Crystal record: Ni4P2SbAsS4 (P1)

Ni4P2SbAsS4 was built from Ni2PAsS2 (P21; itself made from NiPS by substitution) by replacing 50% of the As by Sb in an ordered pattern.

How was it computed?
The geometry is from PBE (VASP, 450 eV cutoff). Values from the machine-learned potential SevenNet-l3i5 follow a separate relaxation.

Computing times, on virtual CPUs of a shared server
Method | k-points | One run
PBE (VASP) | 6×6×6 | 2.6 min on 6 CPUs
revTPSS (VASP) | 6×6×6 | 6.4 min on 16 CPUs
SevenNet-l3i5 | n/a | under 1 s on 1 CPU
One run is the wall time to compute the 12-atom cell from scratch, at fixed geometry with those k-points, plus any analysis of its bands, orbitals and charges, which differs between methods.

The density of states is a broadened average over interpolated bands, and can be 20% or more from the value at the Fermi level itself. The properties listed below are for a state with no moment on Ni. The formation energy's elemental references include orthorhombic P and the S8 molecule. The k-mesh alone can make changes of about 3% in the density of states, so its trend here is hardly resolved.

Where are the atoms?
The crystal is triclinic (P1). Its primitive cell in extended XYZ format, in Å:
12
Lattice="-5.7034 0.0122 -0.0032 0.0122 -5.7044 -0.011 0.0234 0.0109 5.717" pbc="T T T"
P -5.051 -2.178 4.931
P -0.616 -5.062 0.759
S -2.136 -2.123 0.694
S -0.613 -3.45 3.677
S -5.076 -0.608 2.033
S -3.468 -5.022 4.96
Ni -5.639 0.009 4.346
Ni -2.758 -0.065 1.351
Ni -2.87 -2.818 4.407
Ni -0.098 -2.851 1.326
Sb -3.559 -3.551 2.129
As -2.136 -0.663 3.615

What does the calculation predict?
Formation energy (eV/atom): PBE gives −0.314, SevenNet-l3i5 gives −0.344
Volume per atom (Å³): PBE gives 15.50, SevenNet-l3i5 gives 15.28
Bulk modulus (GPa): SevenNet-l3i5 gives 107
Density of states within 0.4 eV of E_F (states/eV per atom): PBE gives 0.50

It has no band gap in PBE.

What is known of its stability?
At 0 K, SevenNet-l3i5 finds no imaginary vibration at the zone centre. Its PBE energy of mixing from Ni2PAsS2 and Ni2PSbS2 in the P21 structure is +6 meV/atom.